Relaxed structures: BeCl2

Sheets with different numbers of (0001) layers were taken from layered BeCl2, stacked as in the bulk. Each sheet stands free in vacuum, and its atoms and in-plane lattice relaxed.

A sheet of BeCl2 (P-3m1), 1 layer, relaxed in PBE+D3(BJ) (VASP):
3
Lattice="3.2347 0 0 -1.6173 2.8013 0 0 0 15.5097" pbc="T T F"
Cl 0 1.868 6.497
Be 0 0 7.755
Cl 1.617 0.934 9.013

A sheet of BeCl2 (P-3m1), 2 layers, relaxed in PBE+D3(BJ) (VASP) (doubtful):
6
Lattice="3.2326 0 0 -1.6163 2.7995 0 0 0 21.2405" pbc="T T F"
Cl 0 1.866 6.478
Be 0 0 7.735
Cl 1.616 0.933 8.991
Cl 0 1.866 12.25
Be 0 0 13.505
Cl 1.616 0.933 14.763

A sheet of BeCl2 (P-3m1), 3 layers, relaxed in PBE+D3(BJ) (VASP) (doubtful):
9
Lattice="3.2321 0 0 -1.616 2.799 0 0 0 26.9712" pbc="T T F"
Cl 0 1.866 6.472
Be 0 0 7.73
Cl 1.616 0.933 8.985
Cl 0 1.866 12.231
Be 0 0 13.486
Cl 1.616 0.933 14.74
Cl 0 1.866 17.986
Be 0 0 19.241
Cl 1.616 0.933 20.499

A sheet of BeCl2 (P-3m1), 4 layers, relaxed in PBE+D3(BJ) (VASP) (doubtful):
12
Lattice="3.2319 0 0 -1.6159 2.7989 0 0 0 32.7019" pbc="T T F"
Cl 0 1.866 6.468
Be 0 0 7.726
Cl 1.616 0.933 8.981
Cl 0 1.866 12.226
Be 0 0 13.48
Cl 1.616 0.933 14.735
Cl 0 1.866 17.967
Be 0 0 19.221
Cl 1.616 0.933 20.476
Cl 0 1.866 23.721
Be 0 0 24.976
Cl 1.616 0.933 26.234
